Crystal record: PbMoF6 (P312)

This crystal was built from SrMoF6 (R-3m; itself a constructed crystal) by replacing Sr by Pb, then relaxing it anew from a structure of space group P312.

Method
We optimised the atoms and lattice with plane-wave r2SCAN in VASP, keeping the symmetry. We then ran the hybrid HSE06 (VASP) on the result. For comparison we relaxed it with PBEsol (VASP).

Computing times, on virtual CPUs of a shared Intel Xeon server
Method | k-points | One run
r2SCAN (VASP) | 5×5×5 | not given
r2SCAN (GPAW) | 5×5×5 | 3 min on 8 CPUs
PBEsol (VASP) | 5×5×5 | not given
OFR2 (VASP) | 5×5×5 | not given
HSE06 (VASP) | 3×3×3 | not given
RPA@r2SCAN (VASP) | n/a | not given
One run is the wall time to compute the 8-atom cell from scratch, at fixed geometry with those k-points, plus any analysis of its bands, orbitals and charges, which differs between methods. The RPA's time for a cell covers about twenty starts of its program, on the primitive cell and several k-meshes, which count as one run.

Spin-orbit coupling is left out of the properties listed below, though the crystal holds Pb. The spins were started parallel, and another order may lie lower.

Structure
data_PbMoF6
_symmetry_space_group_name_H-M 'P312'
_symmetry_Int_Tables_number 149
_cell_length_a 5.381
_cell_length_b 5.381
_cell_length_c 5.43
_cell_angle_alpha 90
_cell_angle_beta 90
_cell_angle_gamma 120
loop_
_atom_site_label
_atom_site_fract_x
_atom_site_fract_y
_atom_site_fract_z
F1 0.0412 0.378 0.2803
Pb1 0 0 0
Mo1 0.3333 0.6667 0.5

Properties
Property | Method and value
Band gap (eV) | r2SCAN gives 0.39, HSE06 gives 2.02, PBEsol gives 0.00
Formation energy (eV/atom) | r2SCAN gives −2.651, PBEsol gives −2.385
Spin moment per atom (μB) | r2SCAN gives 0.25, HSE06 gives 0.25, PBEsol gives 0.25
Volume per atom (Å³) | r2SCAN gives 17.02, PBEsol gives 17.00
Harmonic-mean hole mass (m_e) | r2SCAN gives 2.29

In r2SCAN the valence edge is mainly Mo d and F p; the conduction edge is mainly Mo d. Local-orbital LDA in the program SIESTA disagrees on the volume per atom, giving 15.27 Å³. PBEsol+DMFT in the program w2dynamics has no result, as its self-consistent loop didn't settle.

Stability
At 0 K, the machine-learned potential PET-OMat-S finds it unstable against strain. The RPA's numerical error is about 5 meV per atom in a crystal with a clear gap and 15 in one without (40 in a magnetic metal), or at times three times that, so it doesn't resolve smaller differences. In RPA@r2SCAN (VASP), at the r2SCAN geometry, this crystal's formation energy from the elements is −2.424 eV/atom, and another structure, of space group R-3m, lies 31 meV/atom lower.